Relaxed structures: SnMoSe4

In SnMoSe4, every Se atom was replaced by S or Te. Each began in the structure of SnMoSe4, and the atoms and the lattice relaxed within its symmetry.

SnMoS4 (P3m1), held on the lattice of SnMoSe4, relaxed in rev-vdW-DF2 (VASP):
{"group": "P3m1", "cell": {"a": 3.628, "c": 12.322}, "sites": [["Mo", "1b", "1/3", "2/3", 0.6271], ["S", "1a", 0, 0, 0.0003], ["S", "1a", 0, 0, 0.5161], ["S", "1b", "1/3", "2/3", 0.2455], ["S", "1c", "2/3", "1/3", 0.738], ["Sn", "1c", "2/3", "1/3", 0.123]]}
